Relaxed structures: Mn3Fe3GaAs

In Mn3Fe3GaAs, a fraction x of the As atoms was replaced by P. Every composition used one cell of 16 atoms with 2 of these sites, and the atoms and the lattice relaxed.

Mn3Fe3GaAs (P-4m2), spin-polarized, relaxed in PBEsol (VASP):
{"group": "P-4m2", "cell": {"a": 3.589, "c": 7.229}, "sites": [["As", "1d", 0, 0, 0.5], ["Fe", "1c", 0.5, 0.5, 0.5], ["Fe", "2g", 0, 0.5, 0.2505], ["Ga", "1a", 0, 0, 0], ["Mn", "1b", 0.5, 0.5, 0], ["Mn", "2g", 0, 0.5, 0.7475]]}

Mn3Fe3GaP (P-4m2), spin-polarized, relaxed in PBEsol (VASP):
{"group": "P-4m2", "cell": {"a": 3.549, "c": 7.098}, "sites": [["Fe", "1c", 0.5, 0.5, 0.5], ["Fe", "2g", 0, 0.5, 0.2588], ["Ga", "1a", 0, 0, 0], ["Mn", "1b", 0.5, 0.5, 0], ["Mn", "2g", 0, 0.5, 0.7386], ["P", "1d", 0, 0, 0.5]]}
